Sc3CoIn (P63/mmc)

The starting structure is a calculated one from the Alexandria database (agm005832912).

VASP relaxed the cell in r2SCAN, with PBE PAW potentials (Sc_sv, Co, In_d), a 450 eV cutoff, Gaussian smearing of 0.1 eV. That geometry also served for the hybrid HSE06 (VASP). A copy was also relaxed with PBEsol (Quantum ESPRESSO) and the machine-learned potential MACE-MPA-0.

Computing times, on virtual CPUs of a shared AMD EPYC server
Method | k-points | One run
r2SCAN (VASP) | 5×5×6 | not given
PBEsol (Quantum ESPRESSO) | 5×5×6 | 2.2 min on 8 CPUs
MS2 (VASP) | 5×5×6 | not given
r2SCAN-L (VASP) | 5×5×6 | not given
HSE06 (VASP) | 6×6×6 | not given
MACE-MPA-0 | n/a | under 1 s on 1 CPU
PBEsol+DMFT (w2dynamics) | 6×6×6 | not given
One run is the wall time to compute the 10-atom cell from scratch, at fixed geometry with those k-points, plus any analysis of its bands, orbitals and charges, which differs between methods. HSE06 (VASP) takes its exact exchange from every second k-point along each axis. DMFT's k-points and times are for primitive cells, which can have fewer atoms, and one run covers its bands and all the iterations of its loop.

The properties listed below are for a state with no moment on Co. HSE06 tends to make a metal's bands too wide and its moments too large, so a GGA is often nearer to measurement. The density of states is a broadened average over interpolated bands, and can be 20% or more from the value at the Fermi level itself. The k-mesh alone can make changes of about 3% in the density of states, so its trend here is hardly resolved.

The crystal is hexagonal (P63/mmc). Its primitive cell in extended XYZ format, in Å:
10
Lattice="5.9742 0 -3.4492 -5.9742 0 -3.4492 0 5.0938 0" pbc="T T T"
Sc 1.06 3.82 -5.062
Sc -1.06 1.273 -1.836
Sc -3.854 1.273 -3.449
Sc 3.854 3.82 -3.449
Sc 1.06 3.82 -1.836
Sc -1.06 1.273 -5.062
Co 0 2.547 0
Co 0 0 0
In -1.991 3.82 -3.449
In 1.991 1.273 -3.449

Property | r2SCAN | HSE06 | PBEsol | MACE-MPA-0
Formation energy (eV/atom) | −0.336 | n/a | −0.346 | −0.318
Volume per atom (Å³) | 20.99 | n/a | 20.27 | 20.86
Bulk modulus (GPa) | n/a | n/a | n/a | 61
Density of states at E_F (states/eV per atom) | 0.88 | 0.64 | 0.95 | n/a

It has no band gap in r2SCAN, and the states at the Fermi level are mainly Sc d. It has none in HSE06 either. Dynamical mean-field theory (PBEsol+DMFT in w2dynamics; U = 7.3 eV and J = 0.88 eV on Co d) describes the paramagnet at 600 K. Such results depend on U and J. The paramagnet is a Fermi liquid. It has a mass enhancement of 1.0 and no large unscreened d moment.

At 0 K, MACE-MPA-0 finds it unstable, with imaginary vibration at the zone centre (down to 46i cm⁻¹).